Crystal record: CdHgZn5Te7 (R3m)

The starting structure is that of ZnTe (F-43m), with 1/7 of the Zn replaced by Hg and 1/7 of the Zn replaced by Cd in one ordered arrangement.

How was it computed?
Structure relaxed by r2SCAN in a DFT program. Relaxed separately: the hybrid HSE06 and PBEsol.

Computing times, on virtual CPUs of a shared Intel Xeon server
Method | k-points | One run
r2SCAN | 6×6×6 | 2.8 min on 6 CPUs
PBEsol | 6×6×6 | 3.5 min on 4 CPUs
r2SCAN+D4 | 6×6×6 | 3.5 min on 2 CPUs
CAM-B3LYP | 4×4×4 | 4.4 min on 12 CPUs
HSE06 | 4×4×4 | 3.8 min on 8 CPUs
One run is the wall time to compute the 14-atom cell from scratch, at fixed geometry with those k-points, plus any analysis of its bands, orbitals and charges, which differs between methods. Semilocal runs correct the energies, forces and stresses of CAM-B3LYP and HSE06 for a coarse k-mesh, and a single run's time leaves them out.

Spin-orbit coupling is left out of the properties listed below, though the crystal holds Hg and Te. The HSE06 k-mesh is coarse, which can put its gap about 0.1 eV off.

Where are the atoms?
The crystal is trigonal (R3m). Its primitive cell in fractional coordinates:
a, b, c = 4.407, 4.407, 25.458 Å; α, β, γ = 94.97°, 90°, 120°
Zn 0.3572 0.7144 0.0716
Zn 0.0699 0.1398 0.2096
Zn 0.501 0.0019 0.5029
Zn 0.2135 0.427 0.6405
Zn 0.6447 0.2893 0.934
Cd 0.9284 0.8568 0.7852
Te 0.035 0.07 0.1049
Te 0.7475 0.495 0.2425
Te 0.4663 0.9325 0.3988
Te 0.1786 0.3573 0.5359
Te 0.8913 0.7826 0.6739
Te 0.6099 0.2198 0.8297
Te 0.3224 0.6447 0.9671
Hg 0.7844 0.5689 0.3534

What does the calculation predict?
Method | Band gap (eV) | Formation energy (eV/atom) | Volume per atom (Å³) | Harmonic-mean electron mass (m_e)
r2SCAN | 0.90 | −0.494 | 30.43 | 0.088
HSE06 | 1.31 | −0.554 | 30.76 | 0.098
PBEsol | 0.45 | −0.344 | 29.67 | n/a

In r2SCAN the gap is direct; the valence edge is mainly Te p; the conduction edge is mainly Zn s and Te s. CAM-B3LYP typically makes a semiconductor's gap 2.5 eV too wide. The hybrid CAM-B3LYP in a DFT program disagrees on the band gap, giving 3.60 eV.

What is known of its stability?
At 0 K, r2SCAN finds no imaginary vibration at the zone centre.